Relaxed structures: KPdH

One point defect at a time was put into KPdH: K vacancy; Pd vacancy. The perfect cell has 36 atoms. Its lattice was held, and the atoms relaxed.

KPdH (Cmcm), relaxed in r2SCAN:
{"group": "Cmcm", "cell": {"a": 5.462, "b": 8.875, "c": 5.461}, "sites": [["H", "4c", 0, 0.12, 0.75], ["K", "4c", 0, 0.3293, 0.25], ["Pd", "4a", 0, 0, 0]]}

KPdH (Cmcm), relaxed in r2SCAN+D3(BJ)-ATM:
{"group": "Cmcm", "cell": {"a": 5.425, "b": 8.715, "c": 5.435}, "sites": [["H", "4c", 0, 0.1231, 0.75], ["K", "4c", 0, 0.3312, 0.25], ["Pd", "4a", 0, 0, 0]]}

A neutral K vacancy in KPdH (Cmcm), 36-atom cell, spin-polarized, relaxed in r2SCAN:
{"group": "Amm2", "cell": {"a": 10.922, "b": 16.385, "c": 8.875}, "sites": [["H", "2a", 0, 0, 0.7992], ["H", "2b", 0.5, 0, 0.8014], ["H", "4c", 0.2515, 0, 0.5605], ["H", "4d", 0, 0.1677, 0.275], ["H", "4e", 0.5, 0.1638, 0.2849], ["H", "8f", 0.2526, 0.1736, 0.0398], ["K", "2b", 0.5, 0, 0.3466], ["K", "4c", 0.2321, 0, 0.0174], ["K", "4d", 0, 0.1667, 0.8332], ["K", "4e", 0.5, 0.168, 0.8368], ["K", "8f", 0.2316, 0.1593, 0.4855], ["Pd", "4c", 0.1243, 0, 0.6778], ["Pd", "4c", 0.3748, 0, 0.6813], ["Pd", "8f", 0.1253, 0.1728, 0.1561], ["Pd", "8f", 0.3752, 0.1689, 0.1642]]}

A neutral K vacancy in KPdH (Cmcm), 36-atom cell, spin-polarized, relaxed in PBEsol (doubtful):
{"group": "Amm2", "cell": {"a": 10.806, "b": 16.345, "c": 8.82}, "sites": [["H", "2a", 0, 0, 0.802], ["H", "2b", 0.5, 0, 0.8026], ["H", "4c", 0.2509, 0, 0.5591], ["H", "4d", 0, 0.1671, 0.2762], ["H", "4e", 0.5, 0.1637, 0.2865], ["H", "8f", 0.2527, 0.174, 0.038], ["K", "2b", 0.5, 0, 0.3458], ["K", "4c", 0.2314, 0, 0.0184], ["K", "4d", 0, 0.1668, 0.8324], ["K", "4e", 0.5, 0.1678, 0.836], ["K", "8f", 0.232, 0.1593, 0.4861], ["Pd", "4c", 0.1243, 0, 0.6788], ["Pd", "4c", 0.3747, 0, 0.681], ["Pd", "8f", 0.1253, 0.173, 0.1558], ["Pd", "8f", 0.3752, 0.1689, 0.1641]]}

A neutral K vacancy in KPdH (Cmcm), 36-atom cell, spin-polarized, relaxed in r2SCAN+D3(BJ)-ATM:
{"group": "Amm2", "cell": {"a": 10.87, "b": 16.276, "c": 8.715}, "sites": [["H", "2a", 0, 0, 0.7996], ["H", "2b", 0.5, 0, 0.8049], ["H", "4c", 0.2523, 0, 0.5562], ["H", "4d", 0, 0.1654, 0.2793], ["H", "4e", 0.5, 0.1645, 0.288], ["H", "8f", 0.2522, 0.1729, 0.0371], ["K", "2b", 0.5, 0, 0.3435], ["K", "4c", 0.2303, 0, 0.0192], ["K", "4d", 0, 0.1671, 0.8308], ["K", "4e", 0.5, 0.1677, 0.8349], ["K", "8f", 0.2334, 0.1601, 0.4882], ["Pd", "4c", 0.1243, 0, 0.6751], ["Pd", "4c", 0.3748, 0, 0.6813], ["Pd", "8f", 0.1251, 0.1715, 0.1571], ["Pd", "8f", 0.3751, 0.169, 0.1641]]}

A neutral Pd vacancy in KPdH (Cmcm), 36-atom cell, relaxed in r2SCAN:
{"group": "C2/m", "cell": {"a": 8.875, "b": 16.385, "c": 10.922, "beta": 90.0}, "sites": [["H", "4i", 0.112, 0, 0.8698], ["H", "4i", 0.1252, 0, 0.3747], ["H", "8j", 0.1155, 0.3305, 0.8726], ["H", "8j", 0.1245, 0.3364, 0.3774], ["K", "4i", 0.1577, 0.5, 0.8682], ["K", "4i", 0.203, 0.5, 0.3965], ["K", "8j", 0.1695, 0.1637, 0.8801], ["K", "8j", 0.1751, 0.1686, 0.3643], ["Pd", "2a", 0, 0, 0], ["Pd", "4g", 0, 0.3306, 0], ["Pd", "4h", 0, 0.3357, 0.5], ["Pd", "4i", 0.0188, 0, 0.25], ["Pd", "8j", 0.007, 0.3336, 0.2507]]}

A neutral Pd vacancy in KPdH (Cmcm), 36-atom cell, relaxed in PBEsol:
{"group": "C2/m", "cell": {"a": 8.82, "b": 16.345, "c": 10.806, "beta": 90.0}, "sites": [["H", "4i", 0.1138, 0, 0.8697], ["H", "4i", 0.1243, 0, 0.3764], ["H", "8j", 0.1174, 0.3303, 0.8727], ["H", "8j", 0.1258, 0.3364, 0.3773], ["K", "4i", 0.157, 0.5, 0.8679], ["K", "4i", 0.2018, 0.5, 0.3965], ["K", "8j", 0.1692, 0.1635, 0.8806], ["K", "8j", 0.1744, 0.1684, 0.3637], ["Pd", "2a", 0, 0, 0], ["Pd", "4g", 0, 0.3303, 0], ["Pd", "4h", 0, 0.3356, 0.5], ["Pd", "4i", 0.0187, 0, 0.2499], ["Pd", "8j", 0.0068, 0.3335, 0.2506]]}

A neutral Pd vacancy in KPdH (Cmcm), 36-atom cell, relaxed in r2SCAN+D3(BJ)-ATM:
{"group": "C2/m", "cell": {"a": 8.715, "b": 16.276, "c": 10.87, "beta": 90.0}, "sites": [["H", "4i", 0.1154, 0, 0.87], ["H", "4i", 0.1238, 0, 0.3769], ["H", "8j", 0.1187, 0.3309, 0.8727], ["H", "8j", 0.1276, 0.3362, 0.3774], ["K", "4i", 0.1566, 0.5, 0.8691], ["K", "4i", 0.2024, 0.5, 0.3977], ["K", "8j", 0.1675, 0.164, 0.8795], ["K", "8j", 0.1724, 0.1681, 0.3654], ["Pd", "2a", 0, 0, 0], ["Pd", "4g", 0, 0.3308, 0], ["Pd", "4h", 0, 0.3355, 0.5], ["Pd", "4i", 0.0171, 0, 0.2508], ["Pd", "8j", 0.0069, 0.3338, 0.2507]]}
